MgZn2SSe2 (Cmc21)

MgZn2SSe2 was derived from MgCd2SSe2 (Cmc21) by replacing Cd by Zn.

We optimised the atoms and lattice with plane-wave PBEsol in our DFT code, keeping the symmetry. We then ran the hybrid HSE06 (VASP) and TM (VASP) on the result. For comparison we relaxed it with the machine-learned potential PET-OMat-S.

Computing times, on virtual CPUs of a shared Intel Xeon server
Method | k-points | One run
PBEsol (our DFT code) | 4×4×4 | 88 s on 1 CPU
TM (VASP) | 4×4×4 | not given
r2SCAN (VASP) | 4×4×4 | not given
r2SCANh (VASP) | 2×2×2 | not given
HSE06 (VASP) | 2×2×2 | not given
PET-OMat-S | n/a | under 1 s on 1 CPU
One run is the wall time to compute the 12-atom cell from scratch, at fixed geometry with those k-points, plus any analysis of its bands, orbitals and charges, which differs between methods.

The formation energy's elemental references include the S8 molecule. TM is Tao and Mo's meta-GGA, which comes from an expansion of the density matrix. TM typically makes a semiconductor's gap 1.0 eV too narrow.

{"space_group": "Cmc21 (No. 36)", "abc_angstrom": [11.92, 6.917, 6.537], "angles": [90, 90, 90], "sites": [["Mg", "4a", 0, 0.1591, 0.0012], ["S", "4a", 0, 0.1746, 0.3757], ["Se", "8b", 0.329, 0.161, 0.3565], ["Zn", "8b", 0.163, 0.3294, 0.4827]]}

Mg has 2 S at 2.45 and 2 Se at 2.57 Å; Zn has 1 S at 2.33 and 3 Se at 2.44 to 2.45 Å.

Property | Method and value
Band gap (eV) | PBEsol gives 1.96, HSE06 gives 3.21, TM gives 2.30
Formation energy (eV/atom) | PBEsol gives −0.903, PET-OMat-S gives −0.929
Volume per atom (Å³) | PBEsol gives 22.46, PET-OMat-S gives 23.49
Bulk modulus (GPa) | PET-OMat-S gives 56
Harmonic-mean electron mass (m_e) | PBEsol gives 0.152
Harmonic-mean hole mass (m_e) | PBEsol gives 0.39

In PBEsol the gap is direct; the valence edge is mainly Se p; the conduction edge is mainly Zn s and Se s.

At 0 K, PET-OMat-S finds no imaginary vibration at the zone centre.